Computed properties of K2NaInI4 (P2/m)

The starting structure is a calculated one from the Alexandria database (agm004782093).

We optimised the atoms and lattice with plane-wave HSE06 in our DFT code, keeping the symmetry. For comparison we relaxed it with r2SCAN (our DFT code), the machine-learned potential SevenNet-l3i5 and PBEsol (our DFT code).

Computing times, on virtual CPUs of a shared AMD EPYC server
Method | k-points | One run
HSE06 (our DFT code) | 3×5×3 | 50 s on 2 CPUs
HSE06 (VASP) | 2×3×2 | not given
PBEsol (our DFT code) | 3×5×3 | 27 s on 1 CPU
r2SCAN (our DFT code) | 3×5×3 | 49 s on 1 CPU
TPSS (VASP) | 3×5×3 | not given
TASK (GPAW) | 3×5×3 | not given
r2SCAN0+SOC (our DFT code) | 2×3×2 | 1.9 min on 6 CPUs
SevenNet-l3i5 | n/a | under 1 s on 1 CPU
One run is the wall time to compute the 8-atom cell from scratch, at fixed geometry with those k-points, plus any analysis of its bands, orbitals and charges, which differs between methods. Semilocal runs correct the energies, forces and stresses of HSE06 (VASP) and r2SCAN0+SOC (our DFT code) for a coarse k-mesh, and a single run's time leaves them out.

The formation energy's elemental references include the I2 molecule.

Formation energy (eV/atom): HSE06 gives −1.344, r2SCAN gives −1.453, SevenNet-l3i5 gives −1.270, PBEsol gives −1.291
Mean static permittivity: PBEsol gives 8.9
Bulk modulus (GPa): SevenNet-l3i5 gives 12, PBEsol gives 15
Long-wavelength refractive index: PBEsol gives 1.96
Shear modulus (GPa): SevenNet-l3i5 gives 4, PBEsol gives 7

At 0 K, PBEsol finds no imaginary vibration at the zone centre, though SevenNet-l3i5 finds a vibration that is very soft or unstable.

The crystal is monoclinic, P2/m (No. 10), with a = 8.520 Å, b = 4.926 Å, c = 8.591 Å, β = 109.3°. Its sites are Na 1e (1/2, 1/2, 0); K 1a (0, 0, 0), 1f (0, 1/2, 1/2); In 1g (1/2, 0, 1/2); I 2m (0.733, 0, 0.234), 2n (0.260, 1/2, 0.241). K has 6 I at 3.50 to 3.62 Å; Na has 6 I at 3.35 to 3.38 Å; In has 6 I at 3.49 Å.